Relaxed structures: Ba2TiSnO6

One point defect at a time was put into Ba2TiSnO6: O vacancy; Ba vacancy. The perfect cell has 30 atoms. Its lattice was held, and the atoms relaxed.

A neutral O vacancy in Ba2TiSnO6 (Fm-3m), 30-atom cell, relaxed in LDA (VASP):
{"group": "Fmm2", "cell": {"a": 8.027, "b": 24.08, "c": 8.027}, "sites": [["Ba", "8b", 0.25, 0.25, 0.4158], ["Ba", "16e", 0.2466, 0.0856, 0.9231], ["O", "4a", 0, 0, 0.9223], ["O", "8c", 0, 0.0806, 0.6617], ["O", "8c", 0, 0.0887, 0.1557], ["O", "8c", 0, 0.1663, 0.4096], ["O", "8c", 0, 0.1672, 0.9199], ["O", "8c", 0, 0.2481, 0.164], ["O", "8d", 0.2291, 0, 0.644], ["O", "16e", 0.2441, 0.1671, 0.1652], ["Sn", "4a", 0, 0, 0.1971], ["Sn", "8c", 0, 0.167, 0.6659], ["Ti", "4a", 0, 0, 0.6967], ["Ti", "8c", 0, 0.1668, 0.1675]]}

A neutral Ba vacancy in Ba2TiSnO6 (Fm-3m), 30-atom cell, spin-polarized, relaxed in LDA (VASP):
{"group": "I-4m2", "cell": {"a": 5.676, "c": 24.08}, "sites": [["Ba", "2c", 0, 0.5, 0.25], ["Ba", "4f", 0, 0.5, 0.0828], ["Ba", "4f", 0, 0.5, 0.5865], ["O", "4e", 0, 0, 0.0847], ["O", "4e", 0, 0, 0.2469], ["O", "4e", 0, 0, 0.4185], ["O", "8g", 0.2426, 0.2426, 0.5], ["O", "16j", 0.2372, 0.2494, 0.1644], ["Sn", "2a", 0, 0, 0], ["Sn", "4e", 0, 0, 0.331], ["Ti", "2b", 0, 0, 0.5], ["Ti", "4e", 0, 0, 0.17]]}
